Crystal record: Ca4NPSe (Cmcm)

Ca4NPSe was derived from Ca4NAsTe (Cmcm) by replacing As by P, then replacing Te by Se.

The DFT code relaxed the cell in r2SCAN, with the DFT code's soft PAW datasets, plane waves to 500 eV, Gaussian smearing of 0.02 eV. That geometry also served for the hybrid HSE06. A copy was also relaxed with PBEsol and the machine-learned potential MACE-MPA-0.

Computing times, on virtual CPUs of a shared Intel Xeon server
Method | k-points | One run
r2SCAN | 4×4×4 | 1.9 min on 2 CPUs
PBEsol | 4×4×4 | 1.7 min on 1 CPU
r2SCAN+D4 | 4×4×4 | 2.1 min on 1 CPU
HSE06 | 3×3×2 | 2.2 min on 2 CPUs
MACE-MPA-0 | n/a | under 1 s on 1 CPU
One run is the wall time to compute the 14-atom cell from scratch, at fixed geometry with those k-points, plus any analysis of its bands, orbitals and charges, which differs between methods.

The formation energy's elemental references include orthorhombic P.

Property | Method and value
Band gap (eV) | r2SCAN gives 1.15, HSE06 gives 1.69, PBEsol gives 0.71
Formation energy (eV/atom) | r2SCAN gives −1.521, PBEsol gives −1.357, MACE-MPA-0 gives −1.324
Volume per atom (Å³) | r2SCAN gives 22.75, PBEsol gives 22.16, MACE-MPA-0 gives 22.91
Bulk modulus (GPa) | PBEsol gives 60, MACE-MPA-0 gives 53
Harmonic-mean electron mass (m_e) | r2SCAN gives 0.390, PBEsol gives 0.357
Harmonic-mean hole mass (m_e) | r2SCAN gives 0.39, PBEsol gives 0.32
Long-wavelength refractive index | r2SCAN gives 2.52
Shear modulus (GPa) | PBEsol gives 42, MACE-MPA-0 gives 36

In r2SCAN the gap is indirect; the valence edge is mainly N p.

At 0 K, r2SCAN finds it unstable, with imaginary vibration at the zone centre (down to 31i cm⁻¹).

The crystal is orthorhombic, Cmcm (No. 63), with a = 6.533 Å, b = 14.914 Å, c = 6.539 Å. Its sites are N 4c (0, 0.7484, 1/4); Ca 4c (0, 0.0811, 3/4), 4c (0, 0.5893, 1/4), 8d (1/4, 1/4, 0); P 4c (0, 0.1125, 1/4); Se 4c (0, 0.3918, 1/4).